Hexagonal Hf4InPO2 from first principles

Hf4InPO2 was modelled from Hf4InPN2 (P-6m2) by replacing N by O.

Method
r2SCAN: meta-GGA DFT (our DFT code), gave the structure
HSE06: hybrid DFT (our DFT code), relaxed for itself
PBEsol: plane-wave DFT (our DFT code), relaxed for itself
RPA@r2SCAN: random-phase approximation (VASP), at the r2SCAN geometry

Computing times, on virtual CPUs of a shared AMD EPYC server
Method | k-points | One run
r2SCAN (our DFT code) | 14×14×3 | 82 s on 1 CPU
PBEsol (our DFT code) | 14×14×3 | 56 s on 1 CPU
TPSS (VASP) | 14×14×3 | not given
SCAN+rVV10 (VASP) | 14×14×3 | not given
HSE06 (our DFT code) | 11×11×3 | 39 s on 8 CPUs
RPA@r2SCAN (VASP) | n/a | not given
One run is the wall time to compute the 8-atom cell from scratch, at fixed geometry with those k-points, plus any analysis of its bands, orbitals and charges, which differs between methods. The RPA's time for a cell covers about twenty starts of its program, on the primitive cell and several k-meshes, which count as one run.

The formation energy's elemental references include orthorhombic P. The RPA's numerical error is about 5 meV per atom in a crystal with a clear gap and 15 in one without, or at times three times that, so it doesn't resolve smaller differences. HSE06 tends to make a metal's bands too wide and its moments too large, so a GGA is often nearer to measurement. The density of states is a broadened average over interpolated bands, and can be 20% or more from the value at the Fermi level itself.

Structure
The crystal is hexagonal (P-6m2). Its primitive cell in extended XYZ format, in Å:
8
Lattice="2.7684 0 -1.5984 -2.7684 0 -1.5984 0 14.1675 0" pbc="T T T"
O 0.923 3.888 -1.598
O 0.923 10.279 -1.598
P -0.923 7.084 -1.598
In 0 0 0
Hf 0 5.328 0
Hf 0 8.84 0
Hf -0.923 2.462 -1.598
Hf -0.923 11.705 -1.598

Stability
At 0 K, r2SCAN finds no imaginary vibration at the zone centre, though the machine-learned potential MACE-MPA-0 finds it unstable, with imaginary vibration in a supercell of 32 atoms (down to 122i cm⁻¹).

Properties
Property | r2SCAN | HSE06 | PBEsol | RPA@r2SCAN
Formation energy (eV/atom) | −1.482 | −1.390 | −1.461 | −1.427
Volume per atom (Å³) | 15.67 | 15.70 | 15.44 | n/a
Bulk modulus (GPa) | n/a | 157 | 138 | n/a
Density of states at E_F (states/eV per atom) | 0.57 | 0.46 | 0.82 | n/a
Shear modulus (GPa) | n/a | 75 | 30 | n/a
Debye temperature from elasticity (K) | n/a | 334 | 216 | n/a

It has no band gap in r2SCAN, and the states at the Fermi level are mainly Hf d. It has none in HSE06 either.